Trigonal C2NbMo3 from first principles

C2NbMo3 was built from CV2 (P-3m1) by replacing V by Mo, then replacing 25% of the Mo by Nb in an ordered pattern.

Method
Structure relaxed by r2SCAN in a DFT program. Relaxed separately: the hybrid HSE06 and PBEsol.

Computing times, on virtual CPUs of a shared AMD EPYC server
Method | k-points | One run
r2SCAN | 8×7×7 | 62 s on 1 CPU
PBEsol | 8×7×7 | 41 s on 1 CPU
HSE06 | 8×7×7 | 59 s on 8 CPUs
One run is the wall time to compute the 12-atom cell from scratch, at fixed geometry with those k-points, plus any analysis of its bands, orbitals and charges, which differs between methods.

The formation energy's elemental references include diamond-cubic C. HSE06 tends to make a metal's bands too wide and its moments too large, so a GGA is often nearer to measurement. The density of states is a broadened average over interpolated bands, and can be 20% or more from the value at the Fermi level itself.

Structure
The crystal is trigonal (P-3m1). Its primitive cell in extended XYZ format, in Å:
12
Lattice="0 0 4.7075 6.1489 0 0 -3.0744 5.3251 0" pbc="T T T"
C 0 0 0
C -1.537 2.663 0
C 3.074 0 0
C 1.537 2.663 0
Nb 0 1.775 1.236
Nb 3.074 3.55 3.471
Mo -1.533 4.44 1.159
Mo 3.074 1.771 1.159
Mo 1.533 4.44 1.159
Mo 1.541 0.885 3.548
Mo 0 3.554 3.548
Mo 4.608 0.885 3.548

Properties
Formation energy (eV/atom): r2SCAN gives −0.262, HSE06 gives −0.260, PBEsol gives −0.270
Volume per atom (Å³): r2SCAN gives 12.84, HSE06 gives 12.61, PBEsol gives 12.60
Bulk modulus (GPa): PBEsol gives 275
Density of states within 0.4 eV of E_F (states/eV per atom): r2SCAN gives 0.44, HSE06 gives 0.35, PBEsol gives 0.45
Shear modulus (GPa): PBEsol gives 154

It has no band gap in r2SCAN, and the states at the Fermi level are mainly Mo d. It has none in HSE06 either. The machine-learned potential PET-MAD-S 1.6 disagrees on the shear modulus, giving 103 GPa.

Stability
At 0 K, r2SCAN finds no imaginary vibration at the zone centre. Its r2SCAN energy of mixing from CMo2 and CNb2 in the P-3m1 structure is −28 meV/atom.